Relaxed structures: In2SeS

Sheets with different numbers of (0001) layers were taken from layered In2SeS, stacked as in the bulk. Each sheet stands free in vacuum, and its atoms and in-plane lattice relaxed.

A sheet of In2SeS (P63mc), 1 layer, relaxed in PBE+D3(BJ) (GPAW):
4
Lattice="3.9362 0 0 -1.9681 3.4089 0 0 0 18.2533" pbc="T T F"
Se 1.968 1.136 6.483
In 0 2.273 7.824
In 0 2.273 10.612
S 1.968 1.136 11.767
